Relaxed structures from a DFT study of Bi on Ge's site in GeSi (F-43m); ordered model

They can include metastable forms, forms that only their symmetry keeps from distorting, and reference structures, such as a clean host or a free molecule. Many lattices were held, and may come from another functional.

A supercell with the defect (1 Bi, 31 Ge and 32 Si atoms, charge +1), relaxed in r2SCAN:
64
Lattice="0 11.1066 0 -11.1066 0 0 0 0 11.1066" pbc="T T T"
Ge -5.553 0 0
Bi 0.001 0.001 0
Ge -2.813 2.814 0.014
Ge -5.553 5.554 -0.001
Ge 0 5.554 0
Ge -8.293 8.294 0.014
Si -4.175 1.387 1.388
Si -6.926 4.18 1.394
Si -1.388 4.174 1.388
Si -9.719 6.931 1.388
Si -4.181 6.925 1.394
Si -6.932 9.718 1.388
Si -9.587 1.519 1.52
Si -1.52 9.586 1.52
Ge -2.813 0.015 2.813
Ge -5.551 2.78 2.779
Ge -0.014 2.814 2.813
Ge -8.326 5.555 2.779
Ge -2.779 5.552 2.779
Ge -11.092 8.294 2.813
Ge -5.554 8.327 2.779
Ge -8.293 11.093 2.813
Si -6.926 1.393 4.181
Si -1.388 1.387 4.175
Si -9.713 4.18 4.181
Si -4.166 4.165 4.166
Si -6.941 6.94 4.166
Si -1.394 6.925 4.181
Si -9.719 9.718 4.175
Si -4.181 9.712 4.181
Ge -5.553 0.001 5.553
Ge 0 0 5.553
Ge -8.326 2.78 5.554
Ge -2.779 2.78 5.551
Ge -5.553 5.554 5.553
Ge 0.001 5.554 5.553
Ge -8.326 8.327 5.551
Ge -2.779 8.327 5.554
Si -9.719 1.387 6.932
Si -4.181 1.393 6.926
Si -6.941 4.165 6.941
Si -1.394 4.18 6.926
Si -9.713 6.925 6.926
Si -4.166 6.94 6.941
Si -6.926 9.712 6.926
Si -1.388 9.718 6.932
Ge -8.293 0.015 8.293
Ge -11.092 2.814 8.293
Ge -5.554 2.78 8.326
Ge -8.326 5.552 8.326
Ge -2.779 5.555 8.326
Ge -5.551 8.327 8.326
Ge -0.014 8.294 8.293
Ge -2.813 11.093 8.293
Si -1.52 1.519 9.587
Si -9.587 9.587 9.587
Si -6.933 1.387 9.719
Si -9.719 4.174 9.719
Si -4.181 4.18 9.713
Si -6.926 6.925 9.713
Si -1.388 6.932 9.719
Si -4.175 9.718 9.719
Ge -8.293 2.814 11.092
Ge -2.813 8.294 11.092

A supercell with the defect (1 Bi, 107 Ge and 108 Si atoms, charge +1), relaxed in r2SCAN:
216
Lattice="0 16.6599 0 -16.6599 0 0 0 0 16.6599" pbc="T T T"
Ge -11.094 0 0
Ge -5.566 0 0
Ge -8.329 2.78 -0.001
Ge -2.819 2.819 0.013
Ge -5.568 5.568 0.002
Ge 0 5.566 0
Ge -13.88 8.331 -0.001
Ge -8.33 8.33 -0.001
Ge -2.779 8.33 0
Ge -11.092 11.092 0.002
Ge 0 11.094 0
Ge -13.841 13.841 0.013
Ge -8.33 13.88 0
Bi -0.003 16.657 0.003
Si -9.714 1.391 1.391
Si -4.18 1.386 1.387
Si -12.469 4.191 1.395
Si -6.945 4.168 1.389
Si -1.387 4.18 1.387
Si -15.269 6.947 1.391
Si -9.712 6.948 1.392
Si -4.168 6.944 1.389
Si -12.492 9.715 1.389
Si -6.949 9.711 1.392
Si -1.392 9.713 1.392
Si -15.274 12.48 1.387
Si -9.716 12.491 1.39
Si -4.193 12.467 1.397
Si -12.48 15.273 1.387
Si -6.947 15.268 1.392
Si -15.136 1.524 1.521
Si -1.528 15.132 1.528
Ge -8.33 0 2.779
Ge -2.82 0.013 2.82
Ge -11.099 2.78 2.779
Ge -5.558 2.78 2.78
Ge -0.013 2.819 2.819
Ge -13.88 5.561 2.779
Ge -8.329 5.556 2.779
Ge -2.78 5.558 2.78
Ge -11.104 8.331 2.779
Ge -5.555 8.329 2.779
Ge 0 8.33 2.779
Ge -13.879 11.102 2.78
Ge -8.331 11.104 2.779
Ge -2.78 11.098 2.78
Ge -16.647 13.84 2.82
Ge -11.102 13.88 2.78
Ge -5.562 13.88 2.78
Ge -13.841 16.647 2.819
Si -12.469 1.395 4.191
Si -6.945 1.388 4.168
Si -1.387 1.386 4.18
Si -15.265 4.191 4.191
Si -9.715 4.168 4.169
Si -4.166 4.166 4.166
Si -12.492 6.944 4.169
Si -6.942 6.941 4.168
Si -1.389 6.944 4.168
Si -15.272 9.715 4.168
Si -9.719 9.717 4.168
Si -4.17 9.714 4.17
Si -12.494 12.493 4.167
Si -6.946 12.49 4.17
Si -1.397 12.467 4.193
Si -15.274 15.273 4.18
Si -9.716 15.27 4.168
Si -4.193 15.263 4.193
Ge -5.569 0.003 5.569
Ge 0 0 5.566
Ge -13.88 2.78 5.56
Ge -8.329 2.78 5.555
Ge -2.78 2.781 5.558
Ge -11.105 5.555 5.554
Ge -5.554 5.554 5.554
Ge -0.002 5.568 5.568
Ge -13.88 8.331 5.555
Ge -8.33 8.33 5.554
Ge -2.779 8.329 5.555
Ge -16.657 11.091 5.569
Ge -11.105 11.106 5.554
Ge -5.555 11.105 5.555
Ge -13.879 13.88 5.558
Ge -8.331 13.881 5.555
Ge -2.78 13.88 5.562
Ge -11.092 16.657 5.568
Si -15.269 1.391 6.947
Si -9.712 1.391 6.948
Si -4.168 1.388 6.945
Si -12.491 4.168 6.945
Si -6.942 4.166 6.942
Si -1.389 4.168 6.945
Si -15.269 6.948 6.948
Si -9.718 6.942 6.943
Si -4.168 6.941 6.942
Si -12.493 9.718 6.942
Si -6.943 9.717 6.943
Si -1.392 9.711 6.949
Si -15.272 12.491 6.945
Si -9.719 12.492 6.942
Si -4.17 12.49 6.946
Si -12.492 15.271 6.945
Si -6.949 15.268 6.949
Si -1.392 15.268 6.947
Ge -13.88 0.001 8.329
Ge -8.33 0.001 8.33
Ge -2.779 0 8.33
Ge -11.103 2.78 8.329
Ge -5.555 2.78 8.329
Ge 0 2.78 8.329
Ge -13.88 5.556 8.329
Ge -8.329 5.555 8.329
Ge -2.779 5.556 8.329
Ge -11.105 8.331 8.329
Ge -5.554 8.33 8.33
Ge 0.001 8.33 8.33
Ge -13.88 11.105 8.329
Ge -8.33 11.106 8.33
Ge -2.779 11.104 8.331
Ge -11.104 13.881 8.329
Ge -5.555 13.881 8.331
Ge 0 13.88 8.33
Si -12.492 1.389 9.715
Si -6.948 1.391 9.712
Si -1.391 1.391 9.713
Si -15.271 4.168 9.715
Si -9.718 4.167 9.718
Si -4.169 4.168 9.716
Si -12.493 6.942 9.718
Si -6.943 6.942 9.718
Si -1.392 6.948 9.712
Si -15.269 9.712 9.712
Si -9.718 9.717 9.718
Si -4.168 9.717 9.719
Si -12.492 12.491 9.715
Si -6.942 12.492 9.719
Si -1.389 12.491 9.716
Si -15.269 15.269 9.713
Si -9.712 15.268 9.712
Si -4.168 15.27 9.716
Ge -11.091 0.004 11.091
Ge 0 0 11.094
Ge -13.878 2.782 11.1
Ge -8.329 2.78 11.103
Ge -2.779 2.78 11.099
Ge -16.656 5.569 11.091
Ge -11.104 5.555 11.104
Ge -5.554 5.555 11.105
Ge -13.88 8.33 11.103
Ge -8.329 8.331 11.105
Ge -2.779 8.331 11.104
Ge -11.105 11.106 11.105
Ge -5.554 11.106 11.105
Ge -0.002 11.092 11.092
Ge -13.88 13.881 11.099
Ge -8.329 13.881 11.104
Ge -2.78 13.88 11.101
Ge -5.568 16.657 11.092
Si -15.272 1.388 12.478
Si -9.715 1.389 12.492
Si -4.191 1.395 12.469
Si -12.493 4.167 12.493
Si -6.945 4.168 12.491
Si -1.395 4.191 12.469
Si -15.271 6.945 12.492
Si -9.718 6.942 12.493
Si -4.169 6.944 12.492
Si -12.491 9.715 12.491
Si -6.942 9.718 12.493
Si -1.389 9.715 12.492
Si -15.265 12.469 12.469
Si -9.715 12.491 12.492
Si -4.166 12.494 12.494
Si -12.469 15.265 12.469
Si -6.945 15.271 12.492
Si -1.387 15.273 12.48
Ge -13.84 0.017 13.84
Ge -16.643 2.82 13.84
Ge -0.013 13.841 13.841
Ge -2.818 16.647 13.841
Ge -8.329 0.001 13.88
Ge -11.1 2.782 13.878
Ge -5.56 2.78 13.88
Ge -13.878 5.56 13.878
Ge -8.329 5.556 13.88
Ge -2.779 5.561 13.88
Ge -11.103 8.33 13.88
Ge -5.555 8.331 13.88
Ge 0.001 8.331 13.88
Ge -13.88 11.1 13.88
Ge -8.329 11.105 13.88
Ge -2.78 11.102 13.879
Ge -11.099 13.881 13.88
Ge -5.558 13.88 13.879
Si -1.521 1.524 15.136
Si -15.136 15.139 15.136
Si -12.478 1.388 15.272
Si -6.947 1.391 15.269
Si -15.272 4.182 15.272
Si -9.715 4.168 15.271
Si -4.191 4.191 15.265
Si -12.492 6.945 15.271
Si -6.948 6.948 15.269
Si -1.391 6.947 15.269
Si -15.269 9.713 15.269
Si -9.712 9.712 15.269
Si -4.168 9.715 15.271
Si -12.469 12.469 15.265
Si -6.945 12.491 15.271
Si -1.387 12.48 15.274
Si -9.713 15.269 15.269
Si -4.18 15.273 15.274
Ge -13.84 2.82 16.643
Ge -2.82 13.84 16.647
Ge -11.091 5.569 16.656
Ge -5.569 11.091 16.657

A supercell with the defect (1 Bi, 31 Ge and 32 Si atoms, charge +1), relaxed in HSE06 with r2SCAN's correction to the forces for the k-mesh:
64
Lattice="0 11.0927 0 -11.0927 0 0 0 0 11.0927" pbc="T T T"
Ge -5.546 0.001 -0.001
Ge -2.808 2.81 0.014
Ge -5.546 5.547 -0.001
Ge 0.001 5.547 -0.001
Ge -8.283 8.285 0.014
Si -4.17 1.385 1.387
Si -6.919 4.174 1.393
Si -1.387 4.169 1.387
Si -9.707 6.922 1.387
Si -4.175 6.917 1.393
Si -6.924 9.706 1.387
Si -9.58 1.513 1.515
Si -1.513 9.579 1.513
Ge -2.808 0.016 2.808
Ge -5.544 2.777 2.776
Ge -0.014 2.81 2.808
Ge -8.316 5.548 2.776
Ge -2.775 5.546 2.775
Ge -11.077 8.285 2.808
Ge -5.547 8.317 2.775
Ge -8.283 11.078 2.808
Si -6.919 1.392 4.176
Si -1.387 1.385 4.17
Si -9.701 4.174 4.176
Si -4.161 4.16 4.161
Si -6.933 6.931 4.161
Si -1.393 6.917 4.175
Si -9.707 9.706 4.17
Si -4.175 9.7 4.175
Ge -5.546 0.001 5.546
Ge 0.001 0.001 5.546
Ge -8.316 2.777 5.547
Ge -2.776 2.777 5.544
Ge -5.546 5.547 5.546
Ge 0.001 5.547 5.546
Ge -8.316 8.317 5.544
Ge -2.775 8.317 5.547
Si -9.708 1.385 6.925
Si -4.176 1.392 6.919
Si -6.933 4.16 6.933
Si -1.393 4.174 6.919
Si -9.701 6.917 6.919
Si -4.161 6.931 6.933
Si -6.919 9.7 6.919
Si -1.387 9.706 6.924
Ge -8.283 0.015 8.283
Ge -11.078 2.809 8.283
Ge -5.547 2.777 8.316
Ge -8.316 5.546 8.316
Ge -2.776 5.548 8.316
Ge -5.544 8.317 8.316
Ge -0.014 8.285 8.283
Ge -2.808 11.078 8.283
Si -1.515 1.512 9.58
Si -9.58 9.578 9.58
Si -6.925 1.385 9.708
Si -9.708 4.168 9.708
Si -4.176 4.174 9.701
Si -6.919 6.917 9.701
Si -1.387 6.922 9.707
Si -4.17 9.706 9.707
Bi -11.091 0.002 11.091
Ge -8.283 2.809 11.078
Ge -2.808 8.285 11.077

A supercell with the defect (1 Bi, 31 Ge and 32 Si atoms, charge +1), relaxed in PBEsol with r2SCAN's correction to the forces for the k-mesh:
64
Lattice="0 11.1205 0 -11.1205 0 0 0 0 11.1205" pbc="T T T"
Ge -5.56 0.001 -0.001
Bi 0 0 0
Ge -2.816 2.817 0.016
Ge -5.56 5.561 -0.001
Ge 0.001 5.561 -0.001
Ge -8.303 8.304 0.016
Si -4.181 1.389 1.39
Si -6.936 4.185 1.396
Si -1.39 4.18 1.39
Si -9.732 6.939 1.39
Si -4.186 6.934 1.397
Si -6.941 9.73 1.39
Si -9.6 1.521 1.522
Si -1.523 9.598 1.523
Ge -2.817 0.017 2.817
Ge -5.559 2.784 2.783
Ge -0.016 2.817 2.817
Ge -8.337 5.562 2.783
Ge -2.783 5.56 2.783
Ge -11.103 8.304 2.816
Ge -5.561 8.338 2.783
Ge -8.303 11.105 2.816
Si -6.936 1.395 4.186
Si -1.39 1.389 4.181
Si -9.725 4.185 4.186
Si -4.172 4.171 4.172
Si -6.95 6.949 4.172
Si -1.397 6.934 4.186
Si -9.732 9.73 4.181
Si -4.186 9.724 4.186
Ge -5.56 0.001 5.56
Ge 0.001 0.001 5.56
Ge -8.336 2.784 5.561
Ge -2.783 2.784 5.559
Ge -5.56 5.561 5.56
Ge 0.001 5.561 5.56
Ge -8.337 8.338 5.559
Ge -2.783 8.338 5.561
Si -9.731 1.389 6.94
Si -4.186 1.395 6.936
Si -6.95 4.171 6.95
Si -1.396 4.185 6.936
Si -9.725 6.934 6.936
Si -4.172 6.949 6.95
Si -6.936 9.724 6.936
Si -1.39 9.73 6.941
Ge -8.303 0.018 8.303
Ge -11.103 2.817 8.303
Ge -5.56 2.784 8.336
Ge -8.336 5.56 8.337
Ge -2.783 5.562 8.337
Ge -5.559 8.338 8.337
Ge -0.016 8.304 8.303
Ge -2.816 11.105 8.303
Si -1.522 1.521 9.6
Si -9.6 9.599 9.6
Si -6.94 1.389 9.731
Si -9.731 4.18 9.731
Si -4.186 4.185 9.725
Si -6.936 6.934 9.725
Si -1.39 6.939 9.732
Si -4.181 9.73 9.732
Ge -8.303 2.817 11.103
Ge -2.816 8.304 11.103
